Relaxed structures: Ba4PbSeI2

Biaxial strain was applied to Ba4PbSeI2 in the (001) plane. Positive strain is tensile. Indices refer to the conventional cell of the ordered crystal (P2/m). The atoms and the rest of the lattice relaxed, so that the only stress is the imposed one.

Ba4PbSeI2 (P2/m), relaxed in PBEsol (VASP):
{"group": "P2/m", "cell": {"a": 8.446, "b": 4.782, "c": 8.644, "beta": 108.63}, "sites": [["Ba", "2m", 0.2658, 0, 0.784], ["Ba", "2n", 0.2494, 0.5, 0.2273], ["I", "1f", 0, 0.5, 0.5], ["I", "1g", 0.5, 0, 0.5], ["Pb", "1a", 0, 0, 0], ["Se", "1e", 0.5, 0.5, 0]]}

Ba4PbSeI2 (P2/m), relaxed in WC (Quantum ESPRESSO):
{"group": "P2/m", "cell": {"a": 8.441, "b": 4.781, "c": 8.646, "beta": 108.62}, "sites": [["Ba", "2m", 0.2662, 0, 0.7843], ["Ba", "2n", 0.2495, 0.5, 0.2269], ["I", "1f", 0, 0.5, 0.5], ["I", "1g", 0.5, 0, 0.5], ["Pb", "1a", 0, 0, 0], ["Se", "1e", 0.5, 0.5, 0]]}

Ba4PbSeI2 (P2/m), relaxed in LAK (VASP):
{"group": "P2/m", "cell": {"a": 8.654, "b": 5.063, "c": 8.925, "beta": 109.37}, "sites": [["Ba", "2m", 0.2641, 0, 0.789], ["Ba", "2n", 0.2439, 0.5, 0.2195], ["I", "1f", 0, 0.5, 0.5], ["I", "1g", 0.5, 0, 0.5], ["Pb", "1a", 0, 0, 0], ["Se", "1e", 0.5, 0.5, 0]]}

Ba4PbSeI2 (P2/m), -1.5% biaxial strain in the (001) plane, relaxed in r2SCAN (VASP):
{"group": "P2/m", "cell": {"a": 8.393, "b": 4.93, "c": 8.94, "beta": 108.89}, "sites": [["Ba", "2m", 0.2646, 0, 0.7901], ["Ba", "2n", 0.2423, 0.5, 0.2181], ["I", "1f", 0, 0.5, 0.5], ["I", "1g", 0.5, 0, 0.5], ["Pb", "1a", 0, 0, 0], ["Se", "1e", 0.5, 0.5, 0]]}

Ba4PbSeI2 (P2/m), -1.5% biaxial strain in the (001) plane, relaxed in PBEsol (VASP):
{"group": "P2/m", "cell": {"a": 8.319, "b": 4.711, "c": 8.753, "beta": 108.05}, "sites": [["Ba", "2m", 0.2672, 0, 0.784], ["Ba", "2n", 0.2511, 0.5, 0.228], ["I", "1f", 0, 0.5, 0.5], ["I", "1g", 0.5, 0, 0.5], ["Pb", "1a", 0, 0, 0], ["Se", "1e", 0.5, 0.5, 0]]}

Ba4PbSeI2 (P2/m), -1.5% biaxial strain in the (001) plane, relaxed in WC (Quantum ESPRESSO):
{"group": "P2/m", "cell": {"a": 8.314, "b": 4.71, "c": 8.755, "beta": 108.04}, "sites": [["Ba", "2m", 0.2676, 0, 0.7843], ["Ba", "2n", 0.2511, 0.5, 0.2278], ["I", "1f", 0, 0.5, 0.5], ["I", "1g", 0.5, 0, 0.5], ["Pb", "1a", 0, 0, 0], ["Se", "1e", 0.5, 0.5, 0]]}

Ba4PbSeI2 (P2/m), -3% biaxial strain in the (001) plane, relaxed in r2SCAN (VASP):
{"group": "P2/m", "cell": {"a": 8.265, "b": 4.855, "c": 9.038, "beta": 108.45}, "sites": [["Ba", "2m", 0.2658, 0, 0.7901], ["Ba", "2n", 0.2438, 0.5, 0.2188], ["I", "1f", 0, 0.5, 0.5], ["I", "1g", 0.5, 0, 0.5], ["Pb", "1a", 0, 0, 0], ["Se", "1e", 0.5, 0.5, 0]]}

Ba4PbSeI2 (P2/m), -3% biaxial strain in the (001) plane, relaxed in PBEsol (VASP):
{"group": "P2/m", "cell": {"a": 8.192, "b": 4.639, "c": 8.864, "beta": 107.5}, "sites": [["Ba", "2m", 0.2684, 0, 0.7842], ["Ba", "2n", 0.2522, 0.5, 0.2286], ["I", "1f", 0, 0.5, 0.5], ["I", "1g", 0.5, 0, 0.5], ["Pb", "1a", 0, 0, 0], ["Se", "1e", 0.5, 0.5, 0]]}

Ba4PbSeI2 (P2/m), -3% biaxial strain in the (001) plane, relaxed in WC (Quantum ESPRESSO):
{"group": "P2/m", "cell": {"a": 8.187, "b": 4.638, "c": 8.866, "beta": 107.47}, "sites": [["Ba", "2m", 0.2688, 0, 0.7845], ["Ba", "2n", 0.2522, 0.5, 0.2283], ["I", "1f", 0, 0.5, 0.5], ["I", "1g", 0.5, 0, 0.5], ["Pb", "1a", 0, 0, 0], ["Se", "1e", 0.5, 0.5, 0]]}

Ba4PbSeI2 (P2/m), -4.5% biaxial strain in the (001) plane, relaxed in r2SCAN (VASP):
{"group": "P2/m", "cell": {"a": 8.137, "b": 4.78, "c": 9.127, "beta": 108.0}, "sites": [["Ba", "2m", 0.2675, 0, 0.7895], ["Ba", "2n", 0.2464, 0.5, 0.2207], ["I", "1f", 0, 0.5, 0.5], ["I", "1g", 0.5, 0, 0.5], ["Pb", "1a", 0, 0, 0], ["Se", "1e", 0.5, 0.5, 0]]}

Ba4PbSeI2 (P2/m), -4.5% biaxial strain in the (001) plane, relaxed in PBEsol (VASP):
{"group": "P2/m", "cell": {"a": 8.066, "b": 4.567, "c": 8.976, "beta": 106.91}, "sites": [["Ba", "2m", 0.2696, 0, 0.7846], ["Ba", "2n", 0.2526, 0.5, 0.2286], ["I", "1f", 0, 0.5, 0.5], ["I", "1g", 0.5, 0, 0.5], ["Pb", "1a", 0, 0, 0], ["Se", "1e", 0.5, 0.5, 0]]}

Ba4PbSeI2 (P2/m), -4.5% biaxial strain in the (001) plane, relaxed in WC (Quantum ESPRESSO):
{"group": "P2/m", "cell": {"a": 8.061, "b": 4.566, "c": 8.979, "beta": 106.89}, "sites": [["Ba", "2m", 0.27, 0, 0.7848], ["Ba", "2n", 0.2526, 0.5, 0.2282], ["I", "1f", 0, 0.5, 0.5], ["I", "1g", 0.5, 0, 0.5], ["Pb", "1a", 0, 0, 0], ["Se", "1e", 0.5, 0.5, 0]]}

Ba4PbSeI2 (P2/m), -4.5% biaxial strain in the (001) plane, relaxed in LAK (VASP):
{"group": "P2/m", "cell": {"a": 8.263, "b": 4.838, "c": 9.225, "beta": 107.93}, "sites": [["Ba", "2m", 0.2687, 0, 0.7883], ["Ba", "2n", 0.2502, 0.5, 0.224], ["I", "1f", 0, 0.5, 0.5], ["I", "1g", 0.5, 0, 0.5], ["Pb", "1a", 0, 0, 0], ["Se", "1e", 0.5, 0.5, 0]]}

Ba4PbSeI2 (P2/m), -4.5% biaxial strain in the (001) plane, other dimensions held, relaxed in r2SCAN (VASP):
{"group": "P2/m", "cell": {"a": 8.137, "b": 4.78, "c": 8.797, "beta": 108.58}, "sites": [["Ba", "2m", 0.2668, 0, 0.7849], ["Ba", "2n", 0.2481, 0.5, 0.2247], ["I", "1f", 0, 0.5, 0.5], ["I", "1g", 0.5, 0, 0.5], ["Pb", "1a", 0, 0, 0], ["Se", "1e", 0.5, 0.5, 0]]}

Ba4PbSeI2 (P2/m), -4.5% biaxial strain in the (001) plane, other dimensions held, relaxed in PBEsol (VASP):
{"group": "P2/m", "cell": {"a": 8.066, "b": 4.567, "c": 8.605, "beta": 107.85}, "sites": [["Ba", "2m", 0.2677, 0, 0.7795], ["Ba", "2n", 0.254, 0.5, 0.2324], ["I", "1f", 0, 0.5, 0.5], ["I", "1g", 0.5, 0, 0.5], ["Pb", "1a", 0, 0, 0], ["Se", "1e", 0.5, 0.5, 0]]}

Ba4PbSeI2 (P2/m), -4.5% biaxial strain in the (001) plane, other dimensions held, relaxed in WC (Quantum ESPRESSO):
{"group": "P2/m", "cell": {"a": 8.061, "b": 4.566, "c": 8.606, "beta": 107.84}, "sites": [["Ba", "2m", 0.2681, 0, 0.7798], ["Ba", "2n", 0.2541, 0.5, 0.2321], ["I", "1f", 0, 0.5, 0.5], ["I", "1g", 0.5, 0, 0.5], ["Pb", "1a", 0, 0, 0], ["Se", "1e", 0.5, 0.5, 0]]}
